WC2SiO8 (Pm)

WC2SiO8 was modelled from SnGe2SiO8 (Pm; itself made from SiO2 by substitution) by replacing Ge by Hf, then replacing Sn by Ti, then replacing Ti by W, then replacing Hf by C.

VASP relaxed the cell in r2SCAN, with PBE PAW potentials (C, O, Si, W_sv), a 520 eV cutoff, Gaussian smearing of 0.1 eV. A copy was also relaxed with PBEsol (VASP) and the machine-learned potential PET-OMat-S.

Computing times, on virtual CPUs of a shared Intel Xeon server
Method | k-points | One run
r2SCAN (VASP) | 7×12×4 | not given
r2SCAN (GPAW) | 7×12×4 | 7.9 min on 8 CPUs
PBEsol (VASP) | 7×12×4 | not given
PET-OMat-S | n/a | under 1 s on 1 CPU
One run is the wall time to compute the 12-atom cell from scratch, at fixed geometry with those k-points, plus any analysis of its bands, orbitals and charges, which differs between methods.

An atom moved by 1.3 Å as the cell relaxed, so its bonds may not be those that it was built with. The cell's proportions changed by 37% as it relaxed. A machine-learned potential finds that this structure, once disturbed, distorts and gains at least 283 meV per atom. The formation energy's elemental references include diamond-cubic C. The density of states is a broadened average over interpolated bands, and can be 20% or more from the value at the Fermi level itself. A review of the runs doubts the band gap and density of states, as a missing or small moment may come from starting with too little spin, or none.

The crystal is monoclinic (Pm). Its primitive cell in POSCAR format:
WC2SiO8
1.0
5.2318 0 -0.2645
0 2.5076 0
-0.5721 0 9.7098
O Si C W
8 1 2 1
Direct
0.7946 0 0.3758
0.231 0.5 0.3923
0.2668 0 0.1448
0.7216 0.5 0.1143
0.647 0 0.8159
0.1734 0.5 0.9442
0.0906 0 0.6258
0.595 0.5 0.612
0.0914 0 0.468
0.1999 0 0.0143
0.6268 0.5 0.7332
0.5619 0.5 0.2593

Formation energy (eV/atom): r2SCAN gives −1.240, PBEsol gives −1.228
Volume per atom (Å³): r2SCAN gives 10.58, PBEsol gives 10.87, PET-OMat-S gives 11.96
Density of states within 0.4 eV of E_F (states/eV per atom): r2SCAN gives 0.17, PBEsol gives 0.18

It has no band gap in r2SCAN, and the states at the Fermi level are mainly O p and W d.

At 0 K, PET-OMat-S finds it unstable, with imaginary vibration at the zone centre (down to 639i cm⁻¹).